Ba2Pd6AlSb (R-3m)

The starting structure is a calculated one from the Alexandria database (agm004933127).

How was it computed?
We optimised the atoms and lattice with plane-wave r2SCAN in our DFT code, keeping the symmetry. For comparison we relaxed it with PBEsol (our DFT code) and the machine-learned potential SevenNet-0.

Computing times, on virtual CPUs of a shared AMD EPYC server
Method | k-points | One run
r2SCAN (our DFT code) | 6×6×6 | 78 s on 1 CPU
r2SCAN (VASP) | 6×6×6 | not given
PBEsol (our DFT code) | 6×6×6 | 49 s on 1 CPU
r2SCAN+SOC (our DFT code) | 6×6×6 | 73 s on 2 CPUs
HSE06 (our DFT code) | 6×6×6 | 54 s on 8 CPUs
HISS (our DFT code) | 6×6×6 | 48 s on 8 CPUs
SevenNet-0 | n/a | under 1 s on 1 CPU
One run is the wall time to compute the 10-atom cell from scratch, at fixed geometry with those k-points, plus any analysis of its bands, orbitals and charges, which differs between methods.

The density of states is a broadened average over interpolated bands, and can be 20% or more from the value at the Fermi level itself.

What does the calculation predict?
Property | r2SCAN | PBEsol | SevenNet-0
Formation energy (eV/atom) | −0.688 | −0.593 | −0.665
Volume per atom (Å³) | 23.45 | 22.80 | 23.97
Bulk modulus (GPa) | n/a | 83 | 77
Density of states at E_F (states/eV per atom) | 0.34 | 0.35 | n/a
Shear modulus (GPa) | n/a | 15 | 20
Debye temperature from elasticity (K) | n/a | 166 | 193
Highest phonon at Γ (cm⁻¹) | n/a | 407 | 435

It has no band gap in r2SCAN.

What is known of its stability?
At 0 K, PBEsol finds no imaginary vibration at the zone centre.

Where are the atoms?
The crystal is trigonal (R-3m). Its primitive cell in extended XYZ format, in Å:
10
Lattice="3.447 1.9901 5.6961 -3.447 1.9901 5.6961 0 -3.9803 5.6961" pbc="T T T"
Al 0 0 0
Pd -2.096 1.21 7.641
Pd 2.096 -1.21 9.447
Pd 0 -2.42 7.641
Pd 0 2.42 9.447
Pd 2.096 1.21 7.641
Pd -2.096 -1.21 9.447
Sb 0 0 8.544
Ba 0 0 4.786
Ba 0 0 12.302